Computed properties of LaTaNbRu3 (I4/mmm)

LaTaNbRu3 was built from YNb2Ru3 (P4/mmm) by replacing Y by La, then replacing 50% of the Nb by Ta in an ordered pattern.

How was it computed?
The geometry is from r2SCAN (500 eV cutoff) under symmetry constraints. Values from the hybrid HSE06, PBEsol and the machine-learned potential PET-OMat-S follow a separate relaxation.

Computing times, on virtual CPUs of a shared AMD EPYC server
Method | k-points | One run
r2SCAN | 7×7×7 | 1.7 min on 1 CPU
PBEsol | 7×7×7 | 70 s on 1 CPU
r2SCAN+SOC | 7×7×7 | 1.8 min on 2 CPUs
HSE06 | 7×7×7 | 35 s on 16 CPUs
HSE03 | 7×7×7 | 37 s on 16 CPUs
PET-OMat-S | n/a | under 1 s on 1 CPU
One run is the wall time to compute the 12-atom cell from scratch, at fixed geometry with those k-points, plus any analysis of its bands, orbitals and charges, which differs between methods.

HSE06 tends to make a metal's bands too wide and its moments too large, so a GGA is often nearer to measurement. The density of states is a broadened average over interpolated bands, and can be 20% or more from the value at the Fermi level itself.

What does the calculation predict?
Property | r2SCAN | HSE06 | PBEsol | PET-OMat-S
Formation energy (eV/atom) | −0.329 | −0.444 | −0.249 | −0.248
Volume per atom (Å³) | 17.95 | 17.81 | 17.48 | 18.27
Bulk modulus (GPa) | n/a | 178 | 170 | 148
Density of states within 0.4 eV of E_F (states/eV per atom) | 0.58 | 0.45 | 0.65 | n/a
Shear modulus (GPa) | n/a | 82 | 67 | 54
Debye temperature from elasticity (K) | n/a | 346 | 314 | 284

It has no band gap in r2SCAN. It has none in HSE06 or HSE03 either.

What is known of its stability?
At 0 K, r2SCAN finds it unstable, with imaginary vibration at the zone centre (down to 39i cm⁻¹).

Where are the atoms?
The crystal is tetragonal (I4/mmm). Its primitive cell in POSCAR format:
LaTaNbRu3
1.0
-3.1616 0 3.1616
3.1616 0 3.1616
0 10.7772 -3.1616
La Ta Nb Ru
2 2 2 6
Direct
0 0 0
0.5 0.5 0
0.8269 0.8269 0.6538
0.1731 0.1731 0.3462
0.3274 0.3274 0.6548
0.6726 0.6726 0.3452
0.25 0.75 0.5
0.75 0.25 0.5
0.3901 0.8901 0.7803
0.8901 0.3901 0.7803
0.1099 0.6099 0.2197
0.6099 0.1099 0.2197